TiWC (I-4m2)

This crystal was modelled from TiMoC (I-4m2; itself made from Ti2N by substitution) by replacing Mo by W.

PBEsol: plane-wave DFT, gave the structure
PET-OMAD-S: machine-learned potential, relaxed for itself

Computing times, on virtual CPUs of a shared Intel Xeon (Granite Rapids) server
Method | k-points | One run
PBEsol | 11×11×11 | 81 s on 1 CPU
r2SCAN | 11×11×11 | 2.2 min on 1 CPU
PET-OMAD-S | n/a | under 1 s on 1 CPU
One run is the wall time to compute the 6-atom cell from scratch, at fixed geometry with those k-points, plus any analysis of its bands, orbitals and charges, which differs between methods.

The formation energy's elemental references include diamond-cubic C. The plasma energy is the unscreened one, from the bands' slopes on the Fermi surface, which was sampled on a fine grid of its own, and not on the k-mesh. It is not the plasmon's energy, which is shifted by transitions between bands. Among metals that have been measured, Drude fits to optical data mostly come within 10% of such values for simple and noble metals. They are up to about 40% lower for transition metals and their compounds, and lower still for strongly correlated ones. The mean over directions is a root mean square. Spin-orbit coupling can matter with W: in tests on metals with 5d elements, it lowered the plasma energy by 5% typically and 17% at most. The resistivity is only the part that phonons cause in a perfect, ordered crystal, by the Boltzmann equation with harmonic phonons and no thermal expansion. In tests, half of 39 compounds measured 1.2 to 2 times PBEsol's, in part from their defects. A third measured more, carbides often several times as much, and a few somewhat less. Spin-orbit coupling is left out, and can matter with W: in tests with Ta, W, Re, Ir and Pt, leaving it out put the resistivity 4 to 36% low. The mean over directions is the inverse of the mean conductivity, and is near a polycrystal's value.

Formation energy (eV/atom): PBEsol gives −0.424, PET-OMAD-S gives −0.412
Volume per atom (Å³): PBEsol gives 12.63, PET-OMAD-S gives 12.57
Resistivity from phonons at 300 K (mean over directions), in μΩ cm: PBEsol gives 45.1
Drude plasma energy (mean over directions), in eV: PBEsol gives 3.19

It has no band gap in PBEsol, and the states at the Fermi level are mainly Ti d and W d.

At 0 K, PBEsol finds no imaginary vibration in a supercell of 162 atoms.

The crystal is tetragonal (I-4m2). Its primitive cell in extended XYZ format, in Å:
6
Lattice="-2.1117 2.1117 4.2487 2.1117 -2.1117 4.2487 2.1117 2.1117 -4.2487" pbc="T T T"
C 0 2.112 2.124
C 0 0 0
Ti 0 0 2.084
Ti 0 0 6.413
W 0 2.112 4.123
W 0 2.112 0.126